Relaxed structures: Al2B3N3P2

In Al2B3N3P2 at 5 GPa, every Al atom was replaced by Ga or In. Each began in the structure of Al2B3N3P2, and the atoms and the lattice relaxed at 5 GPa within its symmetry.

Ga2B3N3P2 (Cm), at 5 GPa, relaxed in r2SCAN:
{"group": "Cm", "cell": {"a": 9.78, "b": 3.071, "c": 7.499, "beta": 116.7}, "sites": [["B", "2a", 0.0099, 0, 0.0665], ["B", "2a", 0.0996, 0.5, 0.3896], ["B", "2a", 0.3233, 0.5, 0.2298], ["Ga", "2a", 0.1744, 0, 0.7571], ["Ga", "2a", 0.3856, 0, 0.5652], ["N", "2a", 0.0031, 0, 0.2696], ["N", "2a", 0.0894, 0.5, 0.5843], ["N", "2a", 0.2729, 0.5, 0.4148], ["P", "2a", 0.2108, 0, 0.0795], ["P", "2a", 0.4311, 0, 0.8934]]}

In2B3N3P2 (Cm), at 5 GPa, relaxed in r2SCAN:
{"group": "Cm", "cell": {"a": 9.897, "b": 3.198, "c": 7.841, "beta": 113.37}, "sites": [["B", "2a", 0.0155, 0, 0.0775], ["B", "2a", 0.0974, 0.5, 0.3828], ["B", "2a", 0.3215, 0.5, 0.228], ["In", "2a", 0.1757, 0, 0.7668], ["In", "2a", 0.3745, 0, 0.5637], ["N", "2a", 0.0895, 0.5, 0.5676], ["N", "2a", 0.2579, 0.5, 0.3914], ["N", "2a", 0.4966, 0.5, 0.2641], ["P", "2a", 0.2186, 0, 0.0946], ["P", "2a", 0.4529, 0, 0.9135]]}
